Relaxed structures: Ti4GaN2

The amount of O in Ti4GaN2 was varied, by putting it in place of one N atom in cells of 28 and 14 atoms. In each cell the atoms and the lattice relaxed.

O substituting for N in Ti4GaN2 (Cmcm), 12.5% O, relaxed in r2SCAN:
28
Lattice="1.5643 5.1658 -0.0024 -6.2566 -0.0002 -0.0003 3.1288 -0.0051 10.7068" pbc="T T T"
N 0.001 3.796 0.645
O -3.129 3.789 0.663
Ti -4.708 2.483 1.099
Ti -1.547 2.491 1.107
Ga -3.132 1.123 2.667
Ga 0.005 1.119 2.672
Ti -3.128 4.261 2.7
Ti 0.001 4.271 2.675
Ti -1.561 2.495 4.242
Ti 1.562 2.496 4.244
N -3.127 3.774 4.705
N 0 3.776 4.704
Ti -3.125 -0.003 5.354
Ti 1.562 5.162 5.352
N -1.563 1.381 6
N 1.564 1.382 5.996
Ti -3.127 2.662 6.454
Ti -0.001 2.658 6.46
Ti -1.563 0.889 8.037
Ti 1.563 0.893 8.022
Ga -1.564 4.034 8.03
Ga 1.564 4.032 8.03
Ti 0 2.649 9.602
Ti 3.129 2.664 9.603
N -1.567 1.361 10.065
N 1.567 1.378 10.052
Ti 0.052 0.03 10.693
Ti 3.076 0.03 10.69

O substituting for N in Ti4GaN2 (Cmcm), 12.5% O, relaxed in PBEsol:
28
Lattice="1.5531 5.1175 -0.0018 -6.2116 -0.0003 -0.0002 3.1062 -0.0037 10.667" pbc="T T T"
N 0.001 3.765 0.642
O -3.107 3.761 0.66
Ti -4.672 2.466 1.087
Ti -1.539 2.475 1.092
Ga -3.108 1.126 2.658
Ga 0.003 1.123 2.662
Ti -3.105 4.221 2.691
Ti 0.001 4.228 2.665
Ti -1.55 2.476 4.236
Ti 1.551 2.477 4.237
N -3.105 3.745 4.69
N 0 3.747 4.688
Ti -1.549 5.115 5.332
Ti 1.551 5.114 5.331
N -1.552 1.363 5.979
N 1.553 1.364 5.975
Ti -3.105 2.633 6.423
Ti -0.001 2.631 6.429
Ti -1.551 0.883 8.007
Ti 1.551 0.887 7.994
Ga -1.553 3.985 8.001
Ga 1.553 3.983 8
Ti -0.001 2.624 9.577
Ti 3.107 2.636 9.574
N -1.556 1.346 10.027
N 1.556 1.36 10.016
Ti 0.047 0.026 10.653
Ti 3.059 0.026 10.651

O substituting for N in Ti4GaN2 (Cmcm), 12.5% O, relaxed in HSE06:
28
Lattice="1.5627 5.1417 -0.001 -6.2505 -0.0001 -0.0005 3.126 -0.0024 10.6439" pbc="T T T"
N 0.001 3.778 0.647
O -3.126 3.77 0.67
Ti -4.702 2.481 1.081
Ti -1.547 2.487 1.089
Ga -3.13 1.118 2.652
Ga 0.005 1.116 2.656
Ti -3.126 4.233 2.683
Ti 0.002 4.242 2.657
Ti -1.56 2.492 4.225
Ti 1.561 2.494 4.228
N -3.124 3.759 4.672
N -0.001 3.76 4.671
Ti -3.121 -0.001 5.324
Ti 1.56 5.14 5.323
N -1.562 1.376 5.97
N 1.563 1.378 5.966
Ti -3.124 2.645 6.408
Ti 0 2.641 6.414
Ti -1.561 0.895 7.992
Ti 1.562 0.9 7.976
Ga -1.562 4.016 7.985
Ga 1.563 4.014 7.985
Ti 0 2.63 9.562
Ti 3.126 2.645 9.559
N -1.567 1.354 10.001
N 1.567 1.371 9.987
Ti 0.057 0.038 10.629
Ti 3.069 0.036 10.626

O substituting for N in Ti4GaN2 (Cmcm), 25% O, relaxed in r2SCAN:
14
Lattice="-3.1381 0 0 -1.5691 5.169 -0.0053 0 0.011 -10.6717" pbc="T T T"
O -3.138 3.827 -10.018
Ti -1.569 2.484 -9.573
Ga -3.138 1.128 -8.018
Ti -3.138 4.277 -7.984
Ti -1.569 2.508 -6.446
N -3.138 3.783 -5.982
Ti -1.569 5.171 -5.339
N -1.569 1.389 -4.696
Ti -3.138 2.662 -4.234
Ti -1.569 0.893 -2.672
Ga -1.569 4.041 -2.666
Ti -3.138 2.653 -1.095
N -1.569 1.365 -0.649
Ti -3.138 0.074 -0.029

O substituting for N in Ti4GaN2 (Cmcm), 25% O, relaxed in PBEsol:
14
Lattice="-3.1167 0 0 -1.5584 5.1184 -0.0039 0 0.0082 -10.6305" pbc="T T T"
O -3.117 3.792 -9.978
Ti -1.558 2.468 -9.547
Ga -3.117 1.129 -7.988
Ti -3.117 4.233 -7.952
Ti -1.558 2.485 -6.414
N -3.117 3.749 -5.956
Ti -1.558 5.119 -5.319
N -1.558 1.368 -4.678
Ti -3.117 2.631 -4.224
Ti -1.558 0.885 -2.659
Ga -1.558 3.987 -2.656
Ti -3.117 2.626 -1.082
N -1.558 1.348 -0.644
Ti -3.117 0.063 -0.031

O substituting for N in Ti4GaN2 (Cmcm), 25% O, relaxed in HSE06:
14
Lattice="-3.1321 0 0 -1.5661 5.1461 -0.0025 0 0.0054 -10.6158" pbc="T T T"
O -3.132 3.805 -9.957
Ti -1.566 2.473 -9.538
Ga -3.132 1.122 -7.976
Ti -3.132 4.245 -7.942
Ti -1.566 2.505 -6.402
N -3.132 3.764 -5.953
Ti -1.566 5.145 -5.307
N -1.566 1.38 -4.666
Ti -3.132 2.641 -4.22
Ti -1.566 0.894 -2.655
Ga -1.566 4.017 -2.651
Ti -3.132 2.633 -1.073
N -1.566 1.354 -0.65
Ti -3.132 0.079 -0.029
